MnFe2Hf3Sb6 (P-31m)

This crystal was modelled from MnHfSb2 (P-3m1) by replacing 66.7% of the Mn by Fe in an ordered pattern.

Method
We optimised the atoms and lattice with plane-wave r2SCAN in our DFT code, keeping the symmetry. We then ran PBEsol+SOC (VASP) on the result. For comparison we relaxed it with the hybrid HSE06 (our DFT code) and PBEsol (our DFT code).

Computing times, on virtual CPUs of a shared AMD EPYC server
Method | k-points | One run
r2SCAN (our DFT code) | 6×6×6 | 1.8 min on 1 CPU
PBEsol (our DFT code) | 6×6×6 | 67 s on 1 CPU
PBEsol+SOC (VASP) | 6×6×6 | not given
LAK (VASP) | 6×6×6 | not given
HSE06 (our DFT code) | 6×6×6 | 62 s on 16 CPUs
PBEsol+DMFT (w2dynamics) | 6×6×6 | not given
One run is the wall time to compute the 12-atom cell from scratch, at fixed geometry with those k-points, plus any analysis of its bands, orbitals and charges, which differs between methods. DMFT's k-points and times are for primitive cells, which can have fewer atoms, and one run covers its bands and all the iterations of its loop.

The properties listed below are for a state with no moment on Fe or Mn. The formation energy's elemental references include antiferromagnetic fcc Mn. HSE06 tends to make a metal's bands too wide and its moments too large, so a GGA is often nearer to measurement. The density of states is a broadened average over interpolated bands, and can be 20% or more from the value at the Fermi level itself.

Structure
{"space_group": "P-31m (No. 162)", "abc_angstrom": [7.132, 7.132, 5.642], "angles": [90, 90, 120], "sites": [["Mn", "1b", 0, 0, 0.5], ["Fe", "2d", 0.3333, 0.6667, 0.5], ["Sb", "6k", 0, 0.6665, 0.3001], ["Hf", "1a", 0, 0, 0], ["Hf", "2c", 0.3333, 0.6667, 0]]}

Stability
At 0 K, r2SCAN finds no imaginary vibration at the zone centre. Its r2SCAN energy of mixing from MnHfSb2 and FeHfSb2 in the P-3m1 structure is +108 meV/atom.

Properties
Formation energy (eV/atom): r2SCAN gives −0.148, HSE06 gives −0.017, PBEsol gives −0.250
Volume per atom (Å³): r2SCAN gives 20.71, HSE06 gives 20.78, PBEsol gives 20.14
Bulk modulus (GPa): PBEsol gives 126
Density of states within 0.4 eV of E_F (states/eV per atom): r2SCAN gives 0.51, HSE06 gives 0.20, PBEsol gives 0.65, PBEsol+SOC gives 0.70
Shear modulus (GPa): PBEsol gives 67
Debye temperature from elasticity (K): PBEsol gives 317

It has no band gap in r2SCAN, and the states at the Fermi level are mainly Mn d, Fe d and Hf d. It has none in HSE06 either. The machine-learned potential SevenNet-0 disagrees on the bulk modulus, giving 40 GPa. Dynamical mean-field theory (PBEsol+DMFT in w2dynamics; U = 6.6 eV and J = 0.82 eV on Fe d; U = 6 eV and J = 0.76 eV on Mn d; a static U of 2 eV on Sb p) describes the paramagnet at 600 K. Such results depend on U and J, and some true Mott insulators stay metals. The paramagnet is a metal whose quasiparticles are damped, so its mass enhancement is rough. It has a mass enhancement of 1.8 and unscreened d moments of up to 1.3 μB.